Computed properties of Nb3C2 (C2/m)

This crystal was derived from Ti3C2 (C2/m) by replacing Ti by Nb.

How was it computed?
We optimised the atoms and lattice with plane-wave r2SCAN in our DFT code, keeping the symmetry. For comparison we relaxed it with PBEsol (our DFT code).

Computing times, on virtual CPUs of a shared AMD EPYC server
Method | k-points | One run
r2SCAN (our DFT code) | 7×7×6 | 68 s on 1 CPU
PBEsol (our DFT code) | 7×7×6 | 30 s on 1 CPU
SCAN (VASP) | 7×7×6 | not given
HSE06 (our DFT code) | 7×7×6 | 52 s on 6 CPUs
HISS+SOC (our DFT code) | 7×7×6 | 3.6 min on 16 CPUs
One run is the wall time to compute the 10-atom cell from scratch, at fixed geometry with those k-points, plus any analysis of its bands, orbitals and charges, which differs between methods.

The formation energy's elemental references include diamond-cubic C. The resistivity is only the part that phonons cause in a perfect, ordered crystal, by the Boltzmann equation with harmonic phonons and no thermal expansion. In tests, half of 74 compounds measured 1.1 to 2 times r2SCAN's value, or 1.2 to 2.1 times PBEsol's, in part from their defects. A quarter measured more, carbides often several times as much, and a few about a third less than was computed. The mean over directions is the inverse of the mean conductivity, and is near a polycrystal's value.

Where are the atoms?
The crystal is monoclinic (C2/m). Its primitive cell in POSCAR format:
Nb3C2
1.0
2.7311 -4.71 -0.0028
2.7311 4.71 -0.0028
-1.8495 0 5.1113
C Nb
4 6
Direct
0 0 0
0.5 0.5 0.5
0.663 0.337 0
0.337 0.663 0
0.262 0.262 0.7493
0.738 0.738 0.2507
0.9107 0.5875 0.7614
0.0893 0.4125 0.2386
0.4125 0.0893 0.2386
0.5875 0.9107 0.7614

What is known of its stability?
At 0 K, r2SCAN finds no imaginary vibration in a supercell of 80 atoms.

What does the calculation predict?
Property | Method and value
Formation energy (eV/atom) | r2SCAN gives −0.677, PBEsol gives −0.631
Volume per atom (Å³) | r2SCAN gives 13.14, PBEsol gives 12.86
Resistivity from phonons at 300 K (mean over directions), in μΩ cm | r2SCAN gives 39.5, PBEsol gives 31.9
Bulk modulus (GPa) | PBEsol gives 238

It has no band gap in r2SCAN, and the states at the Fermi level are mainly Nb d. It has none in HSE06 or HISS+SOC either. M11-L in the program VASP has no result, as it failed a test of convergence.